Relaxed structures: AgIn2

One point defect at a time was put into AgIn2: Ag vacancy; In-on-Ag antisite; In interstitial. The perfect cell has 24 atoms. Its lattice was held, and the atoms relaxed.

A neutral In interstitial in AgIn2 (I4/mcm), 24-atom cell, relaxed in PBE:
25
Lattice="-6.9467 0 5.8164 0 6.9467 -5.8164 0 -6.9467 -5.8164" pbc="T T T"
Ag -0.112 0.124 -7.306
In -1.76 -4.992 -5.79
In -1.663 -1.81 -5.781
In -3.781 0.307 -5.799
In -1.15 2.453 -5.784
Ag -3.598 -3.366 -4.265
Ag -6.937 0.033 -4.318
Ag -0.107 0.124 -4.265
Ag -3.506 3.464 -4.318
In -1.141 4.615 -2.977
In -2.471 -5.833 -2.869
In -4.586 -1.001 -2.894
In -2.472 1.112 -2.894
In -1.141 -2.333 -2.776
In -5.986 2.513 -2.744
Ag -3.598 3.585 -1.49
Ag -3.507 -3.486 -1.436
In -5.853 -4.567 0.036
In -5.428 -1.713 0.026
In -2.331 -1.142 0.028
In -4.787 1.314 0.027
In -5.927 4.624 0.032
In -5.987 2.513 2.809
In -4.587 -1.002 2.948
Ag -6.934 0.034 4.38
